Relaxed structures: Sr4CaS5

Films of Sr4CaS5 with (100) faces were cut to different thicknesses. Each has the bulk's composition, and bare surfaces. Indices refer to the conventional cell of the ordered crystal (I4/mmm). On the cubic axes of the simpler crystal in which Ca and Sr aren't told apart, (100) is of the type {110}. The in-plane lattice was held at the bulk's, and all atoms relaxed.

Sr4CaS5 (I4/mmm), relaxed in r2SCAN+rVV10:
{"group": "I4/mmm", "cell": {"a": 4.214, "c": 29.733}, "sites": [["Ca", "2a", 0, 0, 0], ["S", "2b", 0, 0, 0.5], ["S", "4e", 0, 0, 0.0969], ["S", "4e", 0, 0, 0.3004], ["Sr", "4e", 0, 0, 0.199], ["Sr", "4e", 0, 0, 0.4017]]}

The (100) surface of Sr4CaS5 (I4/mmm), 4.2 Å film, relaxed in HSE06:
20
Lattice="29.8337 0 0 0 4.2281 0 0 0 15.0911" pbc="T T F"
S 0 2.114 6.305
Sr 2.975 2.114 6.544
S 5.997 2.114 6.484
S 23.837 2.114 6.484
Sr 26.858 2.114 6.544
S 12.059 2.114 6.731
S 17.774 2.114 6.731
Sr 9.008 2.114 6.782
Sr 20.826 2.114 6.782
Ca 14.917 2.114 7.14
Ca 0 0 7.951
Sr 5.909 0 8.309
Sr 23.925 0 8.309
S 2.858 0 8.36
S 26.976 0 8.36
Sr 11.942 0 8.547
Sr 17.892 0 8.547
S 8.92 0 8.607
S 20.914 0 8.607
S 14.917 0 8.787

The (100) surface of Sr4CaS5 (I4/mmm), 4.2 Å film, relaxed in PBEsol:
20
Lattice="29.5058 0 0 0 4.1822 0 0 0 15.0911" pbc="T T F"
S 0 2.091 6.301
Sr 2.947 2.091 6.518
S 5.936 2.091 6.488
S 23.57 2.091 6.488
Sr 26.559 2.091 6.518
Sr 8.913 2.091 6.778
S 11.927 2.091 6.757
S 17.579 2.091 6.757
Sr 20.592 2.091 6.778
Ca 14.753 2.091 7.147
Ca 0 0 7.944
S 2.826 0 8.334
Sr 5.84 0 8.313
Sr 23.666 0 8.313
S 26.68 0 8.334
S 8.817 0 8.603
Sr 11.806 0 8.573
Sr 17.7 0 8.573
S 20.689 0 8.603
S 14.753 0 8.79

The (100) surface of Sr4CaS5 (I4/mmm), 4.2 Å film, relaxed in r2SCAN:
20
Lattice="29.8615 0 0 0 4.2325 0 0 0 15.0911" pbc="T T F"
S 0 2.116 6.303
Sr 2.98 2.116 6.529
S 6.004 2.116 6.481
S 23.857 2.116 6.481
Sr 26.881 2.116 6.529
S 12.073 2.116 6.737
S 17.789 2.116 6.737
Sr 9.019 2.116 6.774
Sr 20.843 2.116 6.774
Ca 14.931 2.116 7.139
Ca 0 0 7.952
Sr 5.912 0 8.317
Sr 23.949 0 8.317
S 2.858 0 8.354
S 27.003 0 8.354
S 8.927 0 8.61
Sr 11.951 0 8.562
Sr 17.911 0 8.562
S 20.935 0 8.61
S 14.931 0 8.788

The (100) surface of Sr4CaS5 (I4/mmm), 4.2 Å film, relaxed in r2SCAN+rVV10:
20
Lattice="29.7329 0 0 0 4.2141 0 0 0 15.0911" pbc="T T F"
S 0 2.107 6.307
Sr 2.969 2.107 6.527
S 5.978 2.107 6.481
S 23.755 2.107 6.481
Sr 26.764 2.107 6.527
S 12.019 2.107 6.729
S 17.714 2.107 6.729
Sr 8.98 2.107 6.765
Sr 20.753 2.107 6.765
Ca 14.866 2.107 7.125
Ca 0 0 7.966
Sr 5.887 0 8.326
Sr 23.846 0 8.326
S 2.847 0 8.362
S 26.886 0 8.362
S 8.888 0 8.61
Sr 11.898 0 8.564
Sr 17.835 0 8.564
S 20.845 0 8.61
S 14.866 0 8.784

The (100) surface of Sr4CaS5 (I4/mmm), 6.3 Å film, relaxed in HSE06:
30
Lattice="29.8337 0 0 0 4.2281 0 0 0 17.1821" pbc="T T F"
S 6 2.114 6.49
S 12.058 2.114 6.497
S 17.776 2.114 6.497
S 23.834 2.114 6.49
S 0 2.114 6.613
Sr 2.974 2.114 6.604
Sr 9.016 2.114 6.58
Sr 20.818 2.114 6.58
Sr 26.86 2.114 6.604
Ca 14.917 2.114 6.728
Ca 0 0 8.591
S 2.942 0 8.591
Sr 5.986 0 8.591
S 8.997 0 8.591
Sr 11.994 0 8.591
S 14.917 0 8.591
Sr 17.839 0 8.591
S 20.837 0 8.591
Sr 23.848 0 8.591
S 26.892 0 8.591
Ca 14.917 2.114 10.455
S 0 2.114 10.57
Sr 2.974 2.114 10.579
Sr 9.016 2.114 10.602
Sr 20.818 2.114 10.602
Sr 26.86 2.114 10.579
S 6 2.114 10.692
S 12.058 2.114 10.685
S 17.776 2.114 10.685
S 23.834 2.114 10.692

The (100) surface of Sr4CaS5 (I4/mmm), 6.3 Å film, relaxed in PBEsol:
30
Lattice="29.5058 0 0 0 4.1822 0 0 0 17.1821" pbc="T T F"
S 5.933 2.091 6.509
S 11.925 2.091 6.517
S 17.581 2.091 6.517
S 23.572 2.091 6.509
S 0 2.091 6.636
Sr 2.942 2.091 6.616
Sr 8.916 2.091 6.593
Sr 20.589 2.091 6.593
Sr 26.564 2.091 6.616
Ca 14.753 2.091 6.743
Ca 0 0 8.591
S 2.906 0 8.591
Sr 5.916 0 8.591
S 8.894 0 8.591
Sr 11.859 0 8.591
S 14.753 0 8.591
Sr 17.647 0 8.591
S 20.612 0 8.591
Sr 23.589 0 8.591
S 26.6 0 8.591
Ca 14.753 2.091 10.439
S 0 2.091 10.546
Sr 2.942 2.091 10.566
Sr 8.916 2.091 10.589
Sr 20.589 2.091 10.589
Sr 26.564 2.091 10.566
S 5.933 2.091 10.673
S 11.925 2.091 10.665
S 17.581 2.091 10.665
S 23.572 2.091 10.673

The (100) surface of Sr4CaS5 (I4/mmm), 6.3 Å film, relaxed in r2SCAN:
30
Lattice="29.8615 0 0 0 4.2325 0 0 0 17.1821" pbc="T T F"
S 6.006 2.116 6.488
S 12.073 2.116 6.496
S 17.789 2.116 6.496
S 23.856 2.116 6.488
S 0 2.116 6.616
Sr 2.977 2.116 6.595
Sr 9.026 2.116 6.571
Sr 20.836 2.116 6.571
Sr 26.884 2.116 6.595
Ca 14.931 2.116 6.726
Ca 0 0 8.591
S 2.942 0 8.591
Sr 5.99 0 8.591
S 9.005 0 8.591
Sr 12.005 0 8.591
S 14.931 0 8.591
Sr 17.857 0 8.591
S 20.856 0 8.591
Sr 23.871 0 8.591
S 26.919 0 8.591
Ca 14.931 2.116 10.457
S 0 2.116 10.566
Sr 2.977 2.116 10.587
Sr 9.026 2.116 10.611
Sr 20.836 2.116 10.611
Sr 26.884 2.116 10.587
S 6.006 2.116 10.694
S 12.073 2.116 10.686
S 17.789 2.116 10.686
S 23.856 2.116 10.694

The (100) surface of Sr4CaS5 (I4/mmm), 6.3 Å film, relaxed in r2SCAN+rVV10:
30
Lattice="29.7329 0 0 0 4.2141 0 0 0 17.1821" pbc="T T F"
S 5.98 2.107 6.489
S 12.019 2.107 6.498
S 17.714 2.107 6.498
S 23.753 2.107 6.489
S 0 2.107 6.618
Sr 2.965 2.107 6.594
Sr 8.986 2.107 6.57
Sr 20.747 2.107 6.57
Sr 26.768 2.107 6.594
Ca 14.866 2.107 6.725
Ca 0 0 8.591
S 2.929 0 8.591
Sr 5.963 0 8.591
S 8.964 0 8.591
Sr 11.95 0 8.591
S 14.866 0 8.591
Sr 17.783 0 8.591
S 20.768 0 8.591
Sr 23.77 0 8.591
S 26.804 0 8.591
Ca 14.866 2.107 10.458
S 0 2.107 10.564
Sr 2.965 2.107 10.588
Sr 8.986 2.107 10.612
Sr 20.747 2.107 10.612
Sr 26.768 2.107 10.588
S 5.98 2.107 10.693
S 12.019 2.107 10.685
S 17.714 2.107 10.685
S 23.753 2.107 10.693

The (100) surface of Sr4CaS5 (I4/mmm), 8.4 Å film, relaxed in HSE06:
40
Lattice="29.8337 0 0 0 4.2281 0 0 0 19.2732" pbc="T T F"
S 6.015 2.114 6.441
S 23.818 2.114 6.441
S 0 2.114 6.487
Sr 2.984 2.114 6.536
Sr 26.849 2.114 6.536
Sr 9.038 2.114 6.636
S 12.078 2.114 6.597
S 17.756 2.114 6.597
Sr 20.795 2.114 6.636
Ca 14.917 2.114 6.957
Ca 0 0 8.304
S 2.926 0 8.436
Sr 5.968 0 8.41
Sr 23.865 0 8.41
S 26.908 0 8.436
S 8.977 0 8.56
Sr 11.982 0 8.562
Sr 17.852 0 8.562
S 20.857 0 8.56
S 14.917 0 8.74
S 0 2.114 10.534
Sr 2.935 2.114 10.712
S 5.94 2.114 10.713
S 23.893 2.114 10.713
Sr 26.899 2.114 10.712
S 11.991 2.114 10.837
S 17.843 2.114 10.837
Sr 8.948 2.114 10.864
Sr 20.885 2.114 10.864
Ca 14.917 2.114 10.969
Ca 0 0 12.317
Sr 5.879 0 12.637
Sr 23.955 0 12.637
S 2.839 0 12.676
Sr 11.932 0 12.737
Sr 17.901 0 12.737
S 26.995 0 12.676
S 8.901 0 12.832
S 14.917 0 12.786
S 20.932 0 12.832

The (100) surface of Sr4CaS5 (I4/mmm), 8.4 Å film, relaxed in PBEsol:
40
Lattice="29.5058 0 0 0 4.1822 0 0 0 19.2732" pbc="T T F"
S 0 2.091 6.53
S 5.949 2.091 6.475
S 23.557 2.091 6.475
Sr 2.951 2.091 6.556
S 11.944 2.091 6.632
S 17.562 2.091 6.632
Sr 26.555 2.091 6.556
Sr 8.938 2.091 6.657
Sr 20.568 2.091 6.657
Ca 14.753 2.091 6.982
Ca 0 0 8.336
Sr 5.9 0 8.435
Sr 23.605 0 8.435
S 2.892 0 8.451
S 26.614 0 8.451
S 8.875 0 8.575
Sr 11.847 0 8.587
Sr 17.659 0 8.587
S 20.631 0 8.575
S 14.753 0 8.758
S 0 2.091 10.515
Sr 2.906 2.091 10.687
S 5.878 2.091 10.698
S 23.628 2.091 10.698
Sr 26.6 2.091 10.687
Sr 8.853 2.091 10.838
S 11.861 2.091 10.822
S 17.645 2.091 10.822
Sr 20.653 2.091 10.838
Ca 14.753 2.091 10.938
Ca 0 0 12.291
S 2.809 0 12.641
Sr 5.815 0 12.616
Sr 23.691 0 12.616
S 26.697 0 12.641
Sr 11.802 0 12.717
S 14.753 0 12.743
Sr 17.704 0 12.717
S 8.804 0 12.798
S 20.702 0 12.798

The (100) surface of Sr4CaS5 (I4/mmm), 8.4 Å film, relaxed in r2SCAN:
40
Lattice="29.8615 0 0 0 4.2325 0 0 0 19.2732" pbc="T T F"
S 6.024 2.116 6.436
S 23.838 2.116 6.436
S 0 2.116 6.487
Sr 2.989 2.116 6.52
Sr 26.872 2.116 6.52
Sr 9.051 2.116 6.628
S 12.093 2.116 6.603
S 17.768 2.116 6.603
Sr 20.811 2.116 6.628
Ca 14.931 2.116 6.962
Ca 0 0 8.305
S 2.927 0 8.432
Sr 5.974 0 8.413
Sr 23.888 0 8.413
S 26.934 0 8.432
S 8.985 0 8.565
Sr 11.993 0 8.574
Sr 17.869 0 8.574
S 20.876 0 8.565
S 14.931 0 8.751
S 0 2.116 10.522
Sr 2.938 2.116 10.699
S 5.946 2.116 10.708
S 23.916 2.116 10.708
Sr 26.924 2.116 10.699
S 12.004 2.116 10.841
S 17.858 2.116 10.841
Sr 8.957 2.116 10.86
Sr 20.905 2.116 10.86
Ca 14.931 2.116 10.969
Ca 0 0 12.311
Sr 5.88 0 12.646
Sr 23.981 0 12.646
S 2.838 0 12.67
S 27.024 0 12.67
S 8.907 0 12.837
Sr 11.941 0 12.753
S 14.931 0 12.786
Sr 17.92 0 12.753
S 20.954 0 12.837

The (100) surface of Sr4CaS5 (I4/mmm), 8.4 Å film, relaxed in r2SCAN+rVV10:
40
Lattice="29.7329 0 0 0 4.2141 0 0 0 19.2732" pbc="T T F"
S 5.994 2.107 6.445
S 23.739 2.107 6.445
S 0 2.107 6.506
Sr 2.975 2.107 6.53
Sr 26.758 2.107 6.53
Sr 9.007 2.107 6.625
S 12.038 2.107 6.598
S 17.695 2.107 6.598
Sr 20.726 2.107 6.625
Ca 14.866 2.107 6.952
Ca 0 0 8.33
S 2.914 0 8.449
Sr 5.946 0 8.427
Sr 23.787 0 8.427
S 26.819 0 8.449
S 8.944 0 8.568
Sr 11.938 0 8.574
Sr 17.795 0 8.574
S 20.789 0 8.568
S 14.866 0 8.748
S 0 2.107 10.525
Sr 2.928 2.107 10.699
S 5.922 2.107 10.705
S 23.811 2.107 10.705
Sr 26.805 2.107 10.699
Sr 8.92 2.107 10.846
S 11.952 2.107 10.824
S 17.781 2.107 10.824
Sr 20.812 2.107 10.846
Ca 14.866 2.107 10.943
Ca 0 0 12.321
Sr 5.859 0 12.648
Sr 23.874 0 12.648
S 2.829 0 12.675
Sr 11.892 0 12.743
Sr 17.841 0 12.743
S 26.904 0 12.675
S 8.872 0 12.828
S 14.866 0 12.768
S 20.861 0 12.828
